Relaxed structures: Ta2Rh3

Films of Ta2Rh3 with (010) faces were cut to different thicknesses. Each has the bulk's composition, and bare surfaces. The in-plane lattice was held at the bulk's, and all atoms relaxed.

Ta2Rh3 (Fdd2), relaxed in r2SCAN+SOC:
{"group": "Fdd2", "cell": {"a": 9.432, "b": 13.174, "c": 4.958}, "sites": [["Rh", "8a", 0, 0, 0.9363], ["Rh", "16b", 0.0557, 0.3984, 0.9609], ["Ta", "16b", 0.0408, 0.3045, 0.5002]]}

The (010) surface of Ta2Rh3 (Fdd2), 6.6 Å film, relaxed in r2SCAN:
10
Lattice="5.3297 0.0029 0 -2.3092 4.3883 0 0 0 18.9518" pbc="T T F"
Rh 0.677 2.08 6.689
Ta 2.615 4.287 7.355
Rh 2.478 0.285 7.596
Ta -0.606 2.478 8.728
Rh 2.06 2.469 9.108
Rh 0.55 0.273 9.844
Ta 3.214 0.285 10.224
Rh 3.988 2.481 11.356
Ta 1.105 2.091 11.597
Rh 2.187 4.276 12.263

The (010) surface of Ta2Rh3 (Fdd2), 6.6 Å film, relaxed in PBEsol:
10
Lattice="5.2977 0.0001 0 -2.2976 4.3662 0 0 0 18.9518" pbc="T T F"
Rh 0.733 2.1 6.719
Ta 2.602 4.239 7.332
Rh 2.462 0.293 7.622
Ta -0.642 2.434 8.703
Rh 2.02 2.467 9.139
Rh 0.52 0.284 9.813
Ta 3.156 0.251 10.248
Rh 3.962 2.477 11.33
Ta 1.102 2.056 11.62
Rh 2.233 4.283 12.233

The (010) surface of Ta2Rh3 (Fdd2), 6.6 Å film, relaxed in r2SCAN+SOC:
10
Lattice="5.3281 0.0023 0 -2.309 4.3879 0 0 0 18.9518" pbc="T T F"
Rh 0.682 2.083 6.688
Ta 2.616 4.281 7.353
Rh 2.478 0.288 7.601
Ta -0.609 2.475 8.723
Rh 2.055 2.47 9.112
Rh 0.546 0.275 9.84
Ta 3.209 0.282 10.229
Rh 3.987 2.483 11.351
Ta 1.106 2.086 11.599
Rh 2.191 4.278 12.264

The (010) surface of Ta2Rh3 (Fdd2), 9.8 Å film, relaxed in r2SCAN:
15
Lattice="5.3297 0.0029 0 -2.3092 4.3883 0 0 0 22.2321" pbc="T T F"
Rh 0.699 2.11 6.677
Ta 2.467 4.158 7.374
Rh 2.365 0.311 7.661
Ta -0.782 2.398 8.542
Rh 1.901 2.453 9.241
Rh 0.322 0.332 9.79
Ta 2.967 0.144 10.289
Rh -1.253 2.38 11.116
Ta 1.222 2.027 11.943
Rh 2.565 4.314 12.442
Rh -0.078 4.213 12.992
Ta 3.796 2.005 13.69
Rh 1.425 2.618 14.571
Ta 0.505 0.324 14.858
Rh 3.195 0.621 15.555

The (010) surface of Ta2Rh3 (Fdd2), 9.8 Å film, relaxed in PBEsol:
15
Lattice="5.2977 0.0001 0 -2.2976 4.3662 0 0 0 22.2321" pbc="T T F"
Rh 0.757 2.139 6.714
Ta 2.471 4.141 7.373
Rh 2.358 0.313 7.679
Ta -0.789 2.382 8.545
Rh 1.887 2.436 9.252
Rh 0.324 0.328 9.799
Ta 2.951 0.136 10.301
Rh -1.251 2.377 11.116
Ta 1.217 2.011 11.931
Rh 2.546 4.285 12.433
Rh -0.076 4.191 12.98
Ta 3.781 1.999 13.687
Rh 1.407 2.6 14.553
Ta 0.485 0.308 14.859
Rh 3.106 0.587 15.518

The (010) surface of Ta2Rh3 (Fdd2), 9.8 Å film, relaxed in r2SCAN+SOC:
15
Lattice="5.3281 0.0023 0 -2.309 4.3879 0 0 0 22.2321" pbc="T T F"
Rh 0.704 2.11 6.679
Ta 2.474 4.161 7.37
Rh 2.368 0.309 7.663
Ta -0.784 2.397 8.541
Rh 1.899 2.455 9.239
Rh 0.324 0.332 9.79
Ta 2.969 0.145 10.289
Rh -1.254 2.383 11.116
Ta 1.218 2.025 11.943
Rh 2.562 4.311 12.442
Rh -0.08 4.215 12.993
Ta 3.796 2.006 13.691
Rh 1.423 2.614 14.569
Ta 0.498 0.319 14.862
Rh 3.19 0.617 15.553

The (010) surface of Ta2Rh3 (Fdd2), 13.1 Å film, relaxed in r2SCAN:
20
Lattice="5.3297 0.0029 0 -2.3092 4.3883 0 0 0 25.5123" pbc="T T F"
Rh 0.746 2.089 6.677
Ta 2.591 4.24 7.338
Rh 2.476 0.306 7.651
Ta -0.718 2.442 8.572
Rh 1.96 2.494 9.18
Rh 0.374 0.356 9.797
Ta 3.044 0.196 10.305
Rh -1.268 2.461 11.135
Ta 1.23 2.06 11.819
Rh 2.505 4.358 12.477
Rh -0.16 4.356 13.035
Ta 3.895 2.062 13.693
Rh 1.397 2.463 14.377
Ta 0.379 0.195 15.207
Rh 3.039 0.357 15.715
Rh -0.705 2.492 16.332
Ta 1.947 2.443 16.94
Rh 5.141 0.308 17.861
Ta -0.074 4.238 18.174
Rh 3.411 2.09 18.835

The (010) surface of Ta2Rh3 (Fdd2), 13.1 Å film, relaxed in PBEsol:
20
Lattice="5.2977 0.0001 0 -2.2976 4.3662 0 0 0 25.5123" pbc="T T F"
Rh 0.803 2.145 6.716
Ta 2.548 4.191 7.348
Rh 2.432 0.325 7.686
Ta -0.735 2.417 8.561
Rh 1.933 2.475 9.215
Rh 0.372 0.349 9.805
Ta 3.016 0.181 10.329
Rh -1.253 2.451 11.131
Ta 1.227 2.035 11.831
Rh 2.507 4.314 12.472
Rh -0.141 4.314 13.04
Ta 3.876 2.035 13.681
Rh 1.396 2.451 14.382
Ta 0.367 0.181 15.184
Rh 3.02 0.349 15.708
Rh -0.715 2.475 16.297
Ta 1.914 2.417 16.951
Rh 5.081 0.326 17.827
Ta -0.101 4.191 18.164
Rh 3.452 2.145 18.796

The (010) surface of Ta2Rh3 (Fdd2), 13.1 Å film, relaxed in r2SCAN+SOC:
20
Lattice="5.3281 0.0023 0 -2.309 4.3879 0 0 0 25.5123" pbc="T T F"
Rh 0.748 2.101 6.676
Ta 2.579 4.23 7.34
Rh 2.464 0.313 7.654
Ta -0.719 2.441 8.566
Rh 1.959 2.492 9.184
Rh 0.377 0.356 9.798
Ta 3.045 0.193 10.304
Rh -1.262 2.459 11.134
Ta 1.233 2.059 11.821
Rh 2.509 4.354 12.477
Rh -0.155 4.353 13.035
Ta 3.897 2.06 13.691
Rh 1.402 2.46 14.378
Ta 0.381 0.192 15.208
Rh 3.041 0.357 15.715
Rh -0.705 2.491 16.328
Ta 1.945 2.442 16.947
Rh 5.128 0.314 17.858
Ta -0.085 4.229 18.173
Rh 3.412 2.102 18.836
